Relaxed structures: VMn3Se6

In VMn3Se6, one Mn atom in 9 (site 2 of 3) was replaced by Ti or Co. All runs used one cell of 30 atoms, in which the atoms and the lattice relaxed.

VMn3Se6 (R3), spin-polarized, not the ground state, relaxed in PBEsol (doubtful):
{"group": "R3", "cell": {"a": 6.133, "c": 16.449}, "sites": [["Mn", "3a", 0, 0, 0.4885], ["Mn", "3a", 0, 0, 0.8211], ["Mn", "3a", 0, 0, 0.9922], ["Se", "9b", 0.0005, 0.6697, 0.74], ["Se", "9b", 0.0043, 0.334, 0.5716], ["V", "3a", 0, 0, 0.3242]]}

VMn3Se6 (R3), spin-polarized, not the ground state, relaxed in r2SCAN (doubtful):
{"group": "R3", "cell": {"a": 6.461, "c": 17.328}, "sites": [["Mn", "3a", 0, 0, 0.001], ["Mn", "3a", 0, 0, 0.501], ["Mn", "3a", 0, 0, 0.8101], ["Se", "9b", 0.0019, 0.3143, 0.9074], ["Se", "9b", 0.0251, 0.6684, 0.0726], ["V", "3a", 0, 0, 0.3083]]}

Ti substituting for Mn (site 2 of 3) in VMn3Se6 (R3), 1 in 9, spin-polarized, not the ground state, relaxed in PBEsol (doubtful):
30
Lattice="-6.1957 0 0 -3.0978 -5.3656 0 0 0 16.4866" pbc="T T T"
Se -5.148 -5.354 1.252
Se -8.258 -3.596 1.252
Se -5.181 -1.781 1.252
Mn -6.196 -3.577 2.563
Mn -3.098 -1.789 2.586
Se -7.206 -5.336 3.962
Se -4.167 -3.572 3.962
Se -7.214 -1.822 3.962
V 0 0 5.334
Mn -6.196 -3.577 5.38
Se -5.141 -5.361 6.695
Se -8.268 -3.598 6.695
Se -5.178 -1.772 6.695
Mn -3.098 -1.789 7.998
Mn 0 0 8.056
Se -4.104 -3.555 9.38
Se -1.065 -1.777 9.38
Se -4.125 -0.033 9.38
V -6.196 -3.577 10.72
Mn -3.098 -1.789 10.804
Se -5.189 -5.344 12.117
Se -8.229 -3.566 12.117
Se -5.169 -1.822 12.117
Mn -6.196 -3.577 13.58
Ti 0 0 13.596
Se -4.137 -3.561 14.97
Se -1.043 -1.802 14.97
Se -4.113 -0.003 14.97
V -3.098 -1.789 16.432
Mn 0 0 16.359

Ti substituting for Mn (site 2 of 3) in VMn3Se6 (R3), 1 in 9, spin-polarized, not the ground state, relaxed in r2SCAN (doubtful):
30
Lattice="-6.463 0 0 -3.2315 -5.5971 0 0 0 17.3669" pbc="T T T"
Mn 0 0 -0.001
Se -2.241 -3.621 1.275
Se -5.247 -1.846 1.275
Se -2.207 -0.13 1.275
Mn -6.463 -3.731 2.503
Mn -3.232 -1.866 2.929
Se -7.486 -5.481 4.186
Se -4.437 -3.743 4.186
Se -7.466 -1.971 4.186
V 0 0 5.364
Mn -6.463 -3.731 5.806
Se -5.231 -5.587 7.048
Se -8.686 -3.871 7.048
Se -5.472 -1.736 7.048
Mn -3.232 -1.866 8.274
Mn 0 0 8.695
Se -4.258 -3.615 9.954
Se -1.203 -1.88 9.954
Se -4.233 -0.102 9.954
V -6.463 -3.731 11.117
Mn -3.232 -1.866 11.599
Se -5.394 -5.454 12.811
Se -8.49 -3.795 12.811
Se -5.505 -1.944 12.811
Ti 0 0 14.175
Mn -6.463 -3.731 14.452
Se -4.228 -3.808 15.728
Se -1.051 -1.758 15.728
Se -4.415 -0.032 15.728
V -3.232 -1.866 17.059

Co substituting for Mn (site 2 of 3) in VMn3Se6 (R3), 1 in 9, spin-polarized, not the ground state, relaxed in PBEsol (doubtful):
30
Lattice="-6.1253 0 0 -3.0626 -5.3046 0 0 0 16.347" pbc="T T T"
Se -5.119 -5.288 1.166
Se -8.145 -3.532 1.166
Se -5.111 -1.79 1.166
Mn -6.125 -3.536 2.499
Mn -3.063 -1.768 2.504
Se -4.096 -3.515 3.881
Se -1.033 -1.79 3.881
Se -4.059 0 3.881
Mn -6.125 -3.536 5.319
V 0 0 5.299
Se -2.048 -3.523 6.661
Se -5.09 -1.769 6.661
Se -2.05 -0.012 6.661
Mn -3.063 -1.768 7.996
Mn 0 0 8.021
Se -4.061 -3.529 9.38
Se -1.038 -1.753 9.38
Se -4.088 -0.023 9.38
V -6.125 -3.536 10.814
Mn -3.063 -1.768 10.838
Se -2.06 -3.567 12.152
Se -5.122 -1.737 12.152
Se -2.007 -0.001 12.152
Mn -6.125 -3.536 13.408
Co 0 0 13.362
Se -7.202 -5.264 14.756
Se -4.091 -3.605 14.756
Se -7.083 -1.74 14.756
V -3.063 -1.768 16.123
Mn 0 0 16.178

Co substituting for Mn (site 2 of 3) in VMn3Se6 (R3), 1 in 9, spin-polarized, not the ground state, relaxed in r2SCAN (doubtful):
30
Lattice="-6.4203 0 0 -3.2101 -5.5601 0 0 0 17.1945" pbc="T T T"
Se -2.211 -3.575 1.188
Se -5.201 -1.858 1.188
Se -2.219 -0.127 1.188
Mn -6.42 -3.707 2.443
Mn -3.21 -1.853 2.836
Se -7.435 -5.448 4.126
Se -4.405 -3.715 4.126
Se -7.421 -1.957 4.126
V 0 0 5.308
Mn -6.42 -3.707 5.751
Se -5.2 -5.552 7.004
Se -8.629 -3.841 7.004
Se -5.433 -1.727 7.004
Mn -3.21 -1.853 8.252
Mn 0 0 8.654
Se -4.225 -3.587 9.929
Se -1.201 -1.866 9.929
Se -4.204 -0.107 9.929
V -6.42 -3.707 11.108
Mn -3.21 -1.853 11.588
Se -5.336 -5.431 12.771
Se -8.456 -3.784 12.771
Se -5.469 -1.905 12.771
Co 0 0 13.978
Mn -6.42 -3.707 14.322
Se -4.179 -3.844 15.506
Se -1.002 -1.697 15.506
Se -4.45 -0.019 15.506
V -3.21 -1.853 16.689
Mn 0 0 17.141
